Computed properties of Ta2NbW5 (P2/m)

The starting structure is that of W (Im-3m), with 1/8 of the W replaced by Nb and 1/4 of the W replaced by Ta in one ordered arrangement.

r2SCAN: meta-GGA DFT (our DFT code), gave the structure
PBEsol: plane-wave DFT (our DFT code), relaxed for itself
PET-MAD-S 1.6: machine-learned potential, relaxed for itself
HSE06: hybrid DFT (our DFT code), relaxed for itself

Computing times, on virtual CPUs of a shared Intel Xeon server
Method | k-points | One run
r2SCAN (our DFT code) | 14×4×7 | 1.9 min on 6 CPUs
r2SCAN (VASP) | 14×4×7 | not given
PBEsol (our DFT code) | 14×4×7 | 3.7 min on 2 CPUs
v2-sregTM (VASP) | 14×4×7 | not given
r2SCAN (our DFT code, second run) | 14×4×7 | 3 min on 2 CPUs
HISS (our DFT code) | 13×4×7 | 14 min on 16 CPUs
HSE06 (our DFT code) | 13×4×7 | 12 min on 16 CPUs
PET-MAD-S 1.6 | n/a | under 1 s on 1 CPU
PBEsol+DMFT (w2dynamics) | 12×6×4 | not given
One run is the wall time to compute the 8-atom cell from scratch, at fixed geometry with those k-points, plus any analysis of its bands, orbitals and charges, which differs between methods. DMFT's k-points and times are for primitive cells, which can have fewer atoms, and one run covers its bands and all the iterations of its loop.

HSE06 tends to make a metal's bands too wide and its moments too large, so a GGA is often nearer to measurement. The density of states is a broadened average over interpolated bands, and can be 20% or more from the value at the Fermi level itself.

Property | r2SCAN | PBEsol | PET-MAD-S 1.6 | HSE06
Formation energy (eV/atom) | −0.067 | −0.075 | −0.058 | −0.063
Bulk modulus (GPa) | n/a | 276 | 196 | n/a
Density of states within 0.4 eV of E_F (states/eV per atom) | 0.56 | 0.55 | n/a | 0.51
Shear modulus (GPa) | n/a | 111 | 89 | n/a

At 0 K, PBEsol finds no imaginary vibration at the zone centre.

The crystal is monoclinic (P2/m). Its primitive cell in extended XYZ format, in Å:
8
Lattice="2.7869 0 0.0018 0 9.0666 0 -0.9255 0 5.2302" pbc="T T T"
Nb 0 0 0
Ta 0.931 0 2.616
Ta 0.931 4.533 2.616
W -0.01 2.295 3.927
W 1.871 2.295 1.305
W 1.871 6.772 1.305
W 0 4.533 0
W -0.01 6.772 3.927